Relaxed structures: CaCoIn

Hydrostatic pressure was applied to CaCoIn. The atoms and the lattice relaxed at each pressure.

CaCoIn (Pnma), relaxed in HSE06:
{"group": "Pnma", "cell": {"a": 7.194, "b": 4.221, "c": 8.13}, "sites": [["Ca", "4c", 0.0224, 0.25, 0.8235], ["Co", "4c", 0.2163, 0.75, 0.6283], ["In", "4c", 0.1509, 0.25, 0.4362]]}

CaCoIn (Pnma), at 0.5 GPa, relaxed in r2SCAN:
{"group": "Pnma", "cell": {"a": 7.191, "b": 4.29, "c": 7.973}, "sites": [["Ca", "4c", 0.0201, 0.25, 0.8223], ["Co", "4c", 0.2114, 0.75, 0.6223], ["In", "4c", 0.1563, 0.25, 0.4331]]}

CaCoIn (Pnma), at 0.5 GPa, relaxed in PBEsol:
{"group": "Pnma", "cell": {"a": 7.104, "b": 4.233, "c": 7.95}, "sites": [["Ca", "4c", 0.0215, 0.25, 0.8228], ["Co", "4c", 0.2144, 0.75, 0.6236], ["In", "4c", 0.1549, 0.25, 0.4336]]}

CaCoIn (Pnma), at 0.5 GPa, relaxed in HSE06:
{"group": "Pnma", "cell": {"a": 7.174, "b": 4.21, "c": 8.116}, "sites": [["Ca", "4c", 0.0224, 0.25, 0.8237], ["Co", "4c", 0.2167, 0.75, 0.6285], ["In", "4c", 0.1509, 0.25, 0.4362]]}

CaCoIn (Pnma), at 1 GPa, relaxed in r2SCAN:
{"group": "Pnma", "cell": {"a": 7.171, "b": 4.274, "c": 7.967}, "sites": [["Ca", "4c", 0.0202, 0.25, 0.8226], ["Co", "4c", 0.2121, 0.75, 0.623], ["In", "4c", 0.1559, 0.25, 0.4335]]}

CaCoIn (Pnma), at 1 GPa, relaxed in PBEsol:
{"group": "Pnma", "cell": {"a": 7.085, "b": 4.219, "c": 7.942}, "sites": [["Ca", "4c", 0.0216, 0.25, 0.823], ["Co", "4c", 0.2151, 0.75, 0.6241], ["In", "4c", 0.1546, 0.25, 0.4339]]}

CaCoIn (Pnma), at 1 GPa, relaxed in HSE06:
{"group": "Pnma", "cell": {"a": 7.155, "b": 4.197, "c": 8.104}, "sites": [["Ca", "4c", 0.0225, 0.25, 0.8239], ["Co", "4c", 0.2172, 0.75, 0.6288], ["In", "4c", 0.1507, 0.25, 0.4363]]}

CaCoIn (Pnma), at 1.5 GPa, relaxed in r2SCAN:
{"group": "Pnma", "cell": {"a": 7.152, "b": 4.259, "c": 7.961}, "sites": [["Ca", "4c", 0.0204, 0.25, 0.8229], ["Co", "4c", 0.2129, 0.75, 0.6237], ["In", "4c", 0.1555, 0.25, 0.4339]]}

CaCoIn (Pnma), at 1.5 GPa, relaxed in PBEsol:
{"group": "Pnma", "cell": {"a": 7.066, "b": 4.205, "c": 7.935}, "sites": [["Ca", "4c", 0.0218, 0.25, 0.8233], ["Co", "4c", 0.2157, 0.75, 0.6246], ["In", "4c", 0.1544, 0.25, 0.4342]]}

CaCoIn (Pnma), at 1.5 GPa, relaxed in HSE06:
{"group": "Pnma", "cell": {"a": 7.136, "b": 4.184, "c": 8.092}, "sites": [["Ca", "4c", 0.0225, 0.25, 0.8242], ["Co", "4c", 0.2176, 0.75, 0.6292], ["In", "4c", 0.1506, 0.25, 0.4365]]}
